Relaxed structures: Sc2GaN3

In Sc2GaN3, every Ga atom was replaced by B, Al or In. Each began in the structure of Sc2GaN3, and the atoms and the lattice relaxed within its symmetry.

Sc2BN3 (C2/m), unstable to distortion according to a learned potential, relaxed in PBE (VASP):
{"group": "C2/m", "cell": {"a": 16.607, "b": 2.928, "c": 5.574, "beta": 109.35}, "sites": [["B", "4i", 0.1709, 0, 0.1178], ["N", "4i", 0.074, 0.5, 0.3944], ["N", "4i", 0.0944, 0, 0.9011], ["N", "4i", 0.2198, 0.5, 0.1957], ["Sc", "2b", 0, 0.5, 0], ["Sc", "2c", 0, 0, 0.5], ["Sc", "4i", 0.1692, 0.5, 0.7246]]}

Sc2AlN3 (C2/m), relaxed in PBE (VASP):
{"group": "C2/m", "cell": {"a": 16.061, "b": 3.1, "c": 5.379, "beta": 108.97}, "sites": [["Al", "4i", 0.1688, 0, 0.337], ["N", "4i", 0.0861, 0, 0.9217], ["N", "4i", 0.0882, 0.5, 0.4139], ["N", "4i", 0.2463, 0.5, 0.2673], ["Sc", "2b", 0, 0.5, 0], ["Sc", "2c", 0, 0, 0.5], ["Sc", "4i", 0.169, 0.5, 0.8296]]}

Sc2InN3 (C2/m), relaxed in PBE (VASP):
{"group": "C2/m", "cell": {"a": 16.778, "b": 3.253, "c": 5.596, "beta": 108.89}, "sites": [["In", "4i", 0.1651, 0, 0.3285], ["N", "4i", 0.0801, 0.5, 0.4182], ["N", "4i", 0.0803, 0, 0.9042], ["N", "4i", 0.2483, 0, 0.761], ["Sc", "2b", 0, 0.5, 0], ["Sc", "2c", 0, 0, 0.5], ["Sc", "4i", 0.1662, 0.5, 0.8297]]}

Sc2AlN3 (C2/m), held on the lattice of Sc2GaN3, relaxed in PBE (VASP):
{"group": "C2/m", "cell": {"a": 16.18, "b": 3.142, "c": 5.456, "beta": 107.98}, "sites": [["Al", "4i", 0.1693, 0, 0.3396], ["N", "4i", 0.0852, 0, 0.9171], ["N", "4i", 0.0885, 0.5, 0.4138], ["N", "4i", 0.246, 0.5, 0.2662], ["Sc", "2b", 0, 0.5, 0], ["Sc", "2c", 0, 0, 0.5], ["Sc", "4i", 0.1685, 0.5, 0.8288]]}
